Hexagonal CrMoPt6 from first principles

CrMoPt6 was derived from MoPt3 (Pmmn) by relaxing it anew from a structure of space group P63/mmc, then replacing 50% of the Mo by Cr in an ordered pattern.

Our DFT code relaxed the cell in r2SCAN, with our DFT code's soft PAW datasets, plane waves to 500 eV, Gaussian smearing of 0.1 eV. A copy was also relaxed with the hybrid HSE06 (our DFT code), PBEsol (our DFT code) and the machine-learned potential MACE-MPA-0.

Computing times, on virtual CPUs of a shared AMD EPYC server
Method | k-points | One run
r2SCAN (our DFT code) | 8×8×8 | 2.3 min on 1 CPU
PBEsol (our DFT code) | 8×8×8 | 82 s on 1 CPU
TM (VASP) | 8×8×8 | not given
r2SCAN+rVV10 (our DFT code) | 8×8×8 | 99 s on 1 CPU
HSE06 (our DFT code) | 7×7×7 | 1.7 min on 12 CPUs
MACE-MPA-0 | n/a | under 1 s on 1 CPU
PBEsol+DMFT (w2dynamics) | 10×10×10 | not given
One run is the wall time to compute the 8-atom cell from scratch, at fixed geometry with those k-points, plus any analysis of its bands, orbitals and charges, which differs between methods. DMFT's k-points and times are for primitive cells, which can have fewer atoms, and one run covers its bands and all the iterations of its loop.

r2SCAN tends to overstate a metal's moments. HSE06 tends to make a metal's bands too wide and its moments too large, so a GGA is often nearer to measurement. The density of states is a broadened average over interpolated bands, and can be 20% or more from the value at the Fermi level itself. Bulk CrMoPt6 was computed with parallel spins. At its relaxed geometry under PBEsol, the lower of two antiparallel starts ends about 30 meV per magnetic atom higher, and no other order was tried. That test may not hold for r2SCAN, which finds much larger moments.

The crystal is hexagonal, P-6m2 (No. 187), with a = 5.516 Å, c = 4.580 Å. Its sites are Cr 1c (1/3, 2/3, 0); Mo 1f (2/3, 1/3, 1/2); Pt 3j (0.3392, 0.1696, 0), 3k (0.1664, 0.3328, 1/2).

Property | r2SCAN | HSE06 | PBEsol | MACE-MPA-0
Formation energy (eV/atom) | −0.271 | n/a | −0.220 | −0.223
Spin moment per atom (μB) | 0.41 | 0.54 | 0.33 | n/a
Volume per atom (Å³) | 15.08 | n/a | 14.75 | 15.13
Bulk modulus (GPa) | 259 | n/a | 275 | 240
Density of states within 0.4 eV of E_F (states/eV per atom) | 1.03 | 0.68 | 1.10 | n/a
Shear modulus (GPa) | 86 | n/a | 93 | 92
Debye temperature from elasticity (K) | 295 | n/a | 305 | 304

It has no band gap in r2SCAN. It has none in HSE06 either. In Quantum ESPRESSO, PBEsol converged to another spin state. Dynamical mean-field theory (PBEsol+DMFT in w2dynamics; U = 4.5 eV and J = 0.7 eV on Cr d; U = 3.2 eV and J = 0.53 eV on Mo d) describes the paramagnet at 600 K. Such results depend on U and J. The paramagnet is a metal whose carriers scatter off the localised d electrons of Cr, so no mass enhancement is given. It has unscreened d moments of up to 3.7 μB.

At 0 K, PBEsol finds no imaginary vibration at the zone centre.